Relaxed structures: ErRuNiSi2

Films of ErRuNiSi2 with (100) faces were cut to different thicknesses. Each has the bulk's composition, and bare surfaces. The in-plane lattice was held at the bulk's, and all atoms relaxed.

The (100) surface of ErRuNiSi2 (I-4m2), 4.0 Å film, spin-polarized, relaxed in PBE (VASP):
10
Lattice="3.9689 0 0 0 10.0436 0 0 0 14.9844" pbc="T T F"
Si 1.984 8.908 6.148
Ru 0 7.66 6.324
Si 1.984 1.383 6.632
Er 1.984 4.764 6.777
Ni 0 2.394 7
Ni 1.984 7.415 7.985
Er 0 9.786 8.208
Si 0 6.405 8.352
Ru 1.984 2.638 8.66
Si 0 3.886 8.836
